Relaxed structures: Mg4Zn3

One point defect at a time was put into Mg4Zn3: Mg vacancy (14-fold site); Zn vacancy; He interstitial. The perfect cell has 42 atoms. Its lattice was held, and the atoms relaxed.

Mg4Zn3 (P6/mmm), relaxed in r2SCAN:
{"group": "P6/mmm", "cell": {"a": 5.108, "c": 5.693}, "sites": [["Mg", "2c", "1/3", "2/3", 0], ["Mg", "2e", 0, 0, 0.2503], ["Zn", "3g", 0, 0.5, 0.5]]}

Mg4Zn3 (P6/mmm), relaxed in PBEsol:
{"group": "P6/mmm", "cell": {"a": 5.093, "c": 5.68}, "sites": [["Mg", "2c", "1/3", "2/3", 0], ["Mg", "2e", 0, 0, 0.25], ["Zn", "3g", 0, 0.5, 0.5]]}

A neutral Mg vacancy (14-fold site) in Mg4Zn3 (P6/mmm), 42-atom cell, relaxed in r2SCAN:
{"group": "P6mm", "cell": {"a": 8.847, "c": 11.385}, "sites": [["Mg", "1a", 0, 0, 0.1058], ["Mg", "1a", 0, 0, 0.3753], ["Mg", "1a", 0, 0, 0.6441], ["Mg", "2b", "1/3", "2/3", 0.1246], ["Mg", "2b", "1/3", "2/3", 0.3746], ["Mg", "2b", "1/3", "2/3", 0.6252], ["Mg", "2b", "1/3", "2/3", 0.8754], ["Mg", "6d", 0, 0.3324, 0.5015], ["Mg", "6d", 0, 0.3336, 0.9976], ["Zn", "3c", 0, 0.5, 0.2486], ["Zn", "3c", 0, 0.5, 0.7519], ["Zn", "6e", 0.1658, 0.3317, 0.2468], ["Zn", "6e", 0.1662, 0.3325, 0.7539]]}

A neutral Mg vacancy (14-fold site) in Mg4Zn3 (P6/mmm), 42-atom cell, relaxed in PBEsol:
{"group": "P6mm", "cell": {"a": 8.822, "c": 11.36}, "sites": [["Mg", "1a", 0, 0, 0.1055], ["Mg", "1a", 0, 0, 0.3757], ["Mg", "1a", 0, 0, 0.6458], ["Mg", "2b", "1/3", "2/3", 0.1243], ["Mg", "2b", "1/3", "2/3", 0.3745], ["Mg", "2b", "1/3", "2/3", 0.6249], ["Mg", "2b", "1/3", "2/3", 0.8754], ["Mg", "6d", 0, 0.3324, 0.5015], ["Mg", "6d", 0, 0.3333, 0.9973], ["Zn", "3c", 0, 0.5, 0.2482], ["Zn", "3c", 0, 0.5, 0.7503], ["Zn", "6e", 0.1658, 0.3317, 0.247], ["Zn", "6e", 0.1664, 0.3328, 0.7549]]}

A neutral Zn vacancy in Mg4Zn3 (P6/mmm), 42-atom cell, relaxed in r2SCAN:
{"group": "Cmmm", "cell": {"a": 8.847, "b": 15.323, "c": 11.385}, "sites": [["Mg", "4k", 0, 0, 0.1255], ["Mg", "4k", 0, 0, 0.3757], ["Mg", "8n", 0, 0.3334, 0.1256], ["Mg", "8n", 0, 0.3348, 0.3755], ["Mg", "8o", 0.1677, 0.5, 0.2507], ["Mg", "16r", 0.1671, 0.1666, 0.2536], ["Zn", "2b", 0, 0.5, 0], ["Zn", "4e", 0.25, 0.25, 0], ["Zn", "4f", 0.25, 0.25, 0.5], ["Zn", "4i", 0, 0.1671, 0], ["Zn", "4j", 0, 0.1659, 0.5], ["Zn", "8p", 0.2494, 0.0833, 0], ["Zn", "8q", 0.245, 0.4183, 0.5]]}

A neutral Zn vacancy in Mg4Zn3 (P6/mmm), 42-atom cell, relaxed in PBEsol:
{"group": "Cmmm", "cell": {"a": 8.822, "b": 15.28, "c": 11.36}, "sites": [["Mg", "4l", 0, 0.5, 0.1256], ["Mg", "4l", 0, 0.5, 0.3756], ["Mg", "8n", 0, 0.1649, 0.3755], ["Mg", "8n", 0, 0.1666, 0.1257], ["Mg", "8o", 0.1676, 0, 0.2514], ["Mg", "16r", 0.167, 0.3333, 0.2532], ["Zn", "2a", 0, 0, 0], ["Zn", "4e", 0.25, 0.25, 0], ["Zn", "4f", 0.25, 0.25, 0.5], ["Zn", "4i", 0, 0.333, 0], ["Zn", "4j", 0, 0.3343, 0.5], ["Zn", "8p", 0.2495, 0.4167, 0], ["Zn", "8q", 0.2445, 0.0817, 0.5]]}

A neutral He interstitial in Mg4Zn3 (P6/mmm), 42-atom cell, relaxed in r2SCAN:
43
Lattice="7.6616 4.4234 0 0 -8.8469 0 0 0 -11.3851" pbc="T T T"
Mg 5.08 -2.999 -11.366
Mg 2.524 -1.523 -11.367
Mg 7.632 1.42 -11.366
Mg 5.075 2.896 -11.367
Mg 2.561 -4.421 -10.006
Mg 7.603 4.313 -10.006
Mg 5.066 -0.045 -9.918
Zn 1.257 -6.693 -9.178
Zn 0.004 -4.508 -8.568
Zn 5.079 -4.475 -8.611
Zn 1.248 -2.264 -8.61
Zn 6.4 -2.276 -8.569
Zn 3.755 -6.674 -8.512
Zn 3.823 -2.223 -8.526
Zn 2.491 -0.018 -8.514
Zn 6.332 2.121 -8.526
Mg 2.562 -4.409 -7.169
Mg 7.594 4.306 -7.169
Mg 5.095 -0.061 -7.078
He 1.194 -6.658 -6.792
Mg 5.11 -2.995 -5.791
Mg 2.521 -1.503 -5.781
Mg 7.643 1.393 -5.792
Mg 5.057 2.889 -5.78
Mg 2.618 1.369 -5.283
Mg 7.535 -1.469 -5.229
Mg 2.534 -4.462 -4.306
Mg 7.625 4.358 -4.306
Mg 5.076 -0.05 -4.201
Zn 5.08 -4.475 -2.968
Zn 1.248 -2.265 -2.969
Zn 1.25 -6.688 -2.824
Zn 3.797 -2.272 -2.835
Zn 6.361 2.168 -2.836
Zn 6.33 -2.273 -2.71
Zn 2.529 -0.078 -2.736
Zn 7.628 -0.025 -2.709
Zn 3.827 2.17 -2.736
Mg 2.551 -4.436 -1.454
Mg 7.612 4.33 -1.454
Mg 5.075 -0.05 -1.365
Mg 2.53 1.42 -0.16
Mg 7.626 -1.523 -0.143

A neutral He interstitial in Mg4Zn3 (P6/mmm), 42-atom cell, relaxed in PBEsol:
43
Lattice="7.64 4.4109 0 0 -8.8219 0 0 0 -11.3602" pbc="T T T"
Mg 5.067 -2.99 -11.34
Mg 2.517 -1.518 -11.341
Mg 7.611 1.415 -11.34
Mg 5.06 2.888 -11.341
Mg 2.558 -4.401 -9.987
Mg 7.578 4.294 -9.986
Mg 5.052 -0.044 -9.896
Zn 1.254 -6.673 -9.169
Zn 0.004 -4.494 -8.555
Zn 5.065 -4.462 -8.583
Zn 1.245 -2.257 -8.582
Zn 6.382 -2.27 -8.554
Zn 3.747 -6.655 -8.501
Zn 3.812 -2.218 -8.495
Zn 2.484 -0.019 -8.5
Zn 6.315 2.116 -8.496
Mg 2.546 -4.411 -7.15
Mg 5.081 -0.061 -7.059
Mg 7.58 4.31 -7.149
He 1.195 -6.64 -6.8
Mg 5.093 -2.988 -5.778
Mg 2.514 -1.502 -5.768
Mg 7.621 1.392 -5.778
Mg 5.044 2.881 -5.768
Mg 2.608 1.365 -5.269
Mg 7.514 -1.466 -5.215
Mg 2.524 -4.454 -4.298
Mg 7.606 4.349 -4.298
Mg 5.061 -0.05 -4.192
Zn 5.066 -4.462 -2.978
Zn 1.244 -2.259 -2.979
Zn 1.245 -6.669 -2.805
Zn 3.787 -2.265 -2.841
Zn 6.342 2.161 -2.839
Zn 6.313 -2.267 -2.695
Zn 2.52 -0.077 -2.722
Zn 7.607 -0.026 -2.695
Zn 3.814 2.164 -2.722
Mg 2.548 -4.416 -1.451
Mg 7.586 4.31 -1.451
Mg 5.06 -0.049 -1.36
Mg 2.524 1.415 -0.158
Mg 7.603 -1.517 -0.142
